Computed properties of Ga2B4AsSb5 (Pmm2)

This crystal was derived from Ga2Al4AsSb5 (Pmm2; itself made from AlSb by substitution) by replacing Al by B.

The geometry is from r2SCAN (VASP, 520 eV cutoff) under symmetry constraints. Single-point runs followed with the hybrid HSE06 (VASP). Values from PBEsol (VASP) follow a separate relaxation.

Computing times, on virtual CPUs of a shared Intel Xeon server
Method | k-points | One run
r2SCAN (VASP) | 7×3×5 | 3.2 min on 2 CPUs
PBEsol (VASP) | 7×3×5 | 3.1 min on 1 CPU
HSE06 (VASP) | 4×2×3 | 6.2 min on 16 CPUs
One run is the wall time to compute the 12-atom cell from scratch, at fixed geometry with those k-points, plus any analysis of its bands, orbitals and charges, which differs between methods.

Spin-orbit coupling is left out of the properties listed below, though the crystal holds Sb.

Method | Band gap (eV) | Formation energy (eV/atom) | Volume per atom (Å³) | Bulk modulus (GPa)
r2SCAN | 0.07 | 0.226 | 20.54 | 85
HSE06 | 0.45 | n/a | n/a | n/a
PBEsol | 0.00 | 0.291 | 20.24 | 86

The r2SCAN gap is so narrow that the bands may be crossed or inverted.

At 0 K, PBEsol finds no imaginary vibration at the zone centre. In r2SCAN it is unstable against its elements.

The crystal is orthorhombic (Pmm2). Its primitive cell in POSCAR format:
Ga2B4AsSb5
1.0
3.8398 0 0
0 11.6172 0
0 0 5.5254
B Ga As Sb
4 2 1 5
Direct
0 0 0.99
0.5 0.1562 0.4927
0.5 0.5 0.5284
0.5 0.8438 0.4927
0 0.3361 0.993
0 0.6639 0.993
0 0.5 0.7289
0 0.1519 0.7298
0.5 0.3336 0.2965
0.5 0.6664 0.2965
0 0.8481 0.7298
0.5 0 0.2287